Orthorhombic Ag2CuAsS4 from first principles

This crystal was built from Ag2CuAsS4 (I-4) by rearranging the As and Ag atoms into a pattern of space group Ama2.

The geometry is from r2SCAN (VASP, 500 eV cutoff) under symmetry constraints. Values from PBEsol (GPAW) and the machine-learned potential MACE-MPA-0 follow a separate relaxation.

Computing times, on virtual CPUs of a shared Intel Xeon server
Method | k-points | One run
r2SCAN (VASP) | 5×5×4 | not given
r2SCAN (GPAW) | 5×5×4 | 7.4 min on 8 CPUs
PBEsol (GPAW) | 5×5×4 | 3.3 min on 8 CPUs
mTASK (VASP) | 5×5×4 | not given
HSE06 (VASP) | 3×3×2 | not given
M06-SX (VASP) | 3×3×2 | not given
MACE-MPA-0 | n/a | under 1 s on 1 CPU
One run is the wall time to compute the 16-atom cell from scratch, at fixed geometry with those k-points, plus any analysis of its bands, orbitals and charges, which differs between methods.

The formation energy's elemental references include the S8 molecule. The density of states is a broadened average over interpolated bands, and can be 20% or more from the value at the Fermi level itself.

Orthorhombic, Ama2 (No. 40), with a = 8.821 Å, b = 7.866 Å, c = 9.549 Å
S 8c (0.021, 0.279, 0.108), 4b (1/4, 0.490, 0.374), 4b (1/4, 0.026, 0.361)
Cu 4b (1/4, 0.275, 0.226)
As 4a (0, 0, 0.461)
Ag 4a (0, 0, 0.974), 4b (1/4, 0.245, 0.724)

Method | Formation energy (eV/atom) | Volume per atom (Å³) | Density of states within 0.4 eV of E_F (states/eV per atom)
r2SCAN | −0.098 | 20.71 | 0.52
PBEsol | −0.057 | 20.18 | 0.51
MACE-MPA-0 | −0.044 | 21.48 | n/a

It has no band gap in r2SCAN, and the states at the Fermi level are mainly S p, Ag d and Cu d.

At 0 K, MACE-MPA-0 finds almost no stiffness against one strain. In r2SCAN another ordering, of space group C2, lies 106 meV/atom lower.